Computed properties of Ni3Ag2PtCu9 (Cm)

This crystal was built from NiAgCu3 (R3m; itself made from Cu by substitution) by replacing 33.3% of the Ag by Al in an ordered pattern, then replacing Al by Pt.

Method
We optimised the atoms and lattice with plane-wave PBEsol, keeping the symmetry. We then ran the hybrid HSE06 on the result. For comparison we relaxed it with the machine-learned potential PET-OMat-S.

Computing times, on virtual CPUs of a shared AMD EPYC server
Method | k-points | One run
PBEsol | 8×8×3 | 1.8 min on 4 CPUs
r2SCAN | 8×8×3 | 2.4 min on 2 CPUs
HSE06 | 8×8×3 | 4.9 min on 16 CPUs
HISS | 8×8×3 | 9.1 min on 16 CPUs
PET-OMat-S | n/a | under 1 s on 1 CPU
One run is the wall time to compute the 15-atom cell from scratch, at fixed geometry with those k-points, plus any analysis of its bands, orbitals and charges, which differs between methods.

HSE06 tends to make a metal's bands too wide and its moments too large, so a GGA is often nearer to measurement. The spins were started parallel, and another order may lie lower.

Structure
The crystal is monoclinic (Cm). Its primitive cell in POSCAR format:
Ni3Ag2PtCu9
1.0
3.9269 -2.2672 0.0015
-3.928 -2.2691 -0.0008
1.3056 -0.7538 -10.3195
Ni Cu Pt Ag
3 9 1 2
Direct
0.002 0 0.0134
0.3296 0.6737 0.0132
0.6559 0.3263 0.0132
0.2666 0.3351 0.2014
0.6012 0 0.2019
0.9315 0.6649 0.2014
0.5349 0.6645 0.3952
0.8704 0.3355 0.3952
0.1996 0 0.3949
0.1427 0.6723 0.5879
0.4703 0.3277 0.5879
0.7982 0 0.5879
0.3985 0 0.8036
0.7327 0.6667 0.8015
0.066 0.3333 0.8015

Stability
At 0 K, PET-OMat-S finds no imaginary vibration in a supercell of 60 atoms. In PBEsol it is unstable against its elements.

Properties
Method | Formation energy (eV/atom) | Spin moment per atom (μB) | Volume per atom (Å³) | Bulk modulus (GPa)
PBEsol | 0.097 | 0.04 | 12.26 | n/a
HSE06 | n/a | 0.18 | n/a | n/a
PET-OMat-S | 0.088 | n/a | 12.79 | 148

It has no band gap in PBEsol. It has none in HSE06 or HISS either.